Relaxed structures: BaSnO3

In BaSnO3, one Sn atom in 8 was replaced by Mg, Co or W. All runs used one cell of 40 atoms, in which the atoms and the lattice relaxed.

BaSnO3 (Pm-3m), relaxed in optB88-vdW (VASP):
{"group": "Pm-3m", "cell": {"a": 4.162}, "sites": [["Ba", "1a", 0, 0, 0], ["O", "3c", 0, 0.5, 0.5], ["Sn", "1b", 0.5, 0.5, 0.5]]}

Mg substituting for Sn in BaSnO3 (Pm-3m), 1 in 8, spin-polarized, relaxed in r2SCAN (our DFT code):
{"group": "Pm-3m", "cell": {"a": 8.274}, "sites": [["Ba", "8g", 0.247, 0.247, 0.247], ["Mg", "1a", 0, 0, 0], ["O", "6e", 0, 0, 0.2551], ["O", "6f", 0.2502, 0.5, 0.5], ["O", "12h", 0, 0.2515, 0.5], ["Sn", "1b", 0.5, 0.5, 0.5], ["Sn", "3c", 0, 0.5, 0.5], ["Sn", "3d", 0, 0, 0.5]]}

Mg substituting for Sn in BaSnO3 (Pm-3m), 1 in 8, spin-polarized, relaxed in PBEsol (our DFT code) (doubtful):
{"group": "Pm-3m", "cell": {"a": 8.253}, "sites": [["Ba", "8g", 0.246, 0.246, 0.246], ["Mg", "1a", 0, 0, 0], ["O", "6e", 0, 0, 0.2546], ["O", "6f", 0.2503, 0.5, 0.5], ["O", "12h", 0, 0.2516, 0.5], ["Sn", "1b", 0.5, 0.5, 0.5], ["Sn", "3c", 0, 0.5, 0.5], ["Sn", "3d", 0, 0, 0.5]]}

Mg substituting for Sn in BaSnO3 (Pm-3m), 1 in 8, spin-polarized, relaxed in r2SCAN+rVV10 (our DFT code):
{"group": "Pm-3m", "cell": {"a": 8.246}, "sites": [["Ba", "8g", 0.2472, 0.2472, 0.2472], ["Mg", "1a", 0, 0, 0], ["O", "6e", 0, 0, 0.2544], ["O", "6f", 0.2501, 0.5, 0.5], ["O", "12h", 0, 0.2513, 0.5], ["Sn", "1b", 0.5, 0.5, 0.5], ["Sn", "3c", 0, 0.5, 0.5], ["Sn", "3d", 0, 0, 0.5]]}

Co substituting for Sn in BaSnO3 (Pm-3m), 1 in 8, spin-polarized, relaxed in r2SCAN (our DFT code):
{"group": "Pm-3m", "cell": {"a": 8.227}, "sites": [["Ba", "8g", 0.247, 0.247, 0.247], ["Co", "1a", 0, 0, 0], ["O", "6e", 0, 0, 0.244], ["O", "6f", 0.2494, 0.5, 0.5], ["O", "12h", 0, 0.2494, 0.5], ["Sn", "1b", 0.5, 0.5, 0.5], ["Sn", "3c", 0, 0.5, 0.5], ["Sn", "3d", 0, 0, 0.5]]}

Co substituting for Sn in BaSnO3 (Pm-3m), 1 in 8, spin-polarized, relaxed in PBEsol (our DFT code):
{"group": "Pm-3m", "cell": {"a": 8.207}, "sites": [["Ba", "8g", 0.2468, 0.2468, 0.2468], ["Co", "1a", 0, 0, 0], ["O", "6e", 0, 0, 0.2438], ["O", "6f", 0.2494, 0.5, 0.5], ["O", "12h", 0, 0.2495, 0.5], ["Sn", "1b", 0.5, 0.5, 0.5], ["Sn", "3c", 0, 0.5, 0.5], ["Sn", "3d", 0, 0, 0.5]]}

Co substituting for Sn in BaSnO3 (Pm-3m), 1 in 8, spin-polarized, relaxed in r2SCAN+rVV10 (our DFT code):
{"group": "Pm-3m", "cell": {"a": 8.2}, "sites": [["Ba", "8g", 0.247, 0.247, 0.247], ["Co", "1a", 0, 0, 0], ["O", "6e", 0, 0, 0.2438], ["O", "6f", 0.2494, 0.5, 0.5], ["O", "12h", 0, 0.2494, 0.5], ["Sn", "1b", 0.5, 0.5, 0.5], ["Sn", "3c", 0, 0.5, 0.5], ["Sn", "3d", 0, 0, 0.5]]}

W substituting for Sn in BaSnO3 (Pm-3m), 1 in 8, relaxed in r2SCAN (our DFT code):
{"group": "Pm-3m", "cell": {"a": 8.331}, "sites": [["Ba", "8g", 0.2531, 0.2531, 0.2531], ["O", "6e", 0, 0, 0.2339], ["O", "6f", 0.2487, 0.5, 0.5], ["O", "12h", 0, 0.2463, 0.5], ["Sn", "1b", 0.5, 0.5, 0.5], ["Sn", "3c", 0, 0.5, 0.5], ["Sn", "3d", 0, 0, 0.5], ["W", "1a", 0, 0, 0]]}

W substituting for Sn in BaSnO3 (Pm-3m), 1 in 8, relaxed in PBEsol (our DFT code):
{"group": "Pm-3m", "cell": {"a": 8.316}, "sites": [["Ba", "8g", 0.2537, 0.2537, 0.2537], ["O", "6e", 0, 0, 0.2329], ["O", "6f", 0.2488, 0.5, 0.5], ["O", "12h", 0, 0.2463, 0.5], ["Sn", "1b", 0.5, 0.5, 0.5], ["Sn", "3c", 0, 0.5, 0.5], ["Sn", "3d", 0, 0, 0.5], ["W", "1a", 0, 0, 0]]}

W substituting for Sn in BaSnO3 (Pm-3m), 1 in 8, relaxed in optB88-vdW (VASP):
{"group": "Pm-3m", "cell": {"a": 8.397}, "sites": [["Ba", "8g", 0.2536, 0.2536, 0.2536], ["O", "6e", 0, 0, 0.233], ["O", "6f", 0.2487, 0.5, 0.5], ["O", "12h", 0, 0.2463, 0.5], ["Sn", "1b", 0.5, 0.5, 0.5], ["Sn", "3c", 0, 0.5, 0.5], ["Sn", "3d", 0, 0, 0.5], ["W", "1a", 0, 0, 0]]}

W substituting for Sn in BaSnO3 (Pm-3m), 1 in 8, relaxed in r2SCAN+rVV10 (our DFT code):
{"group": "Pm-3m", "cell": {"a": 8.297}, "sites": [["Ba", "8g", 0.2528, 0.2528, 0.2528], ["O", "6e", 0, 0, 0.2353], ["O", "6f", 0.2488, 0.5, 0.5], ["O", "12h", 0, 0.2466, 0.5], ["Sn", "1b", 0.5, 0.5, 0.5], ["Sn", "3c", 0, 0.5, 0.5], ["Sn", "3d", 0, 0, 0.5], ["W", "1a", 0, 0, 0]]}
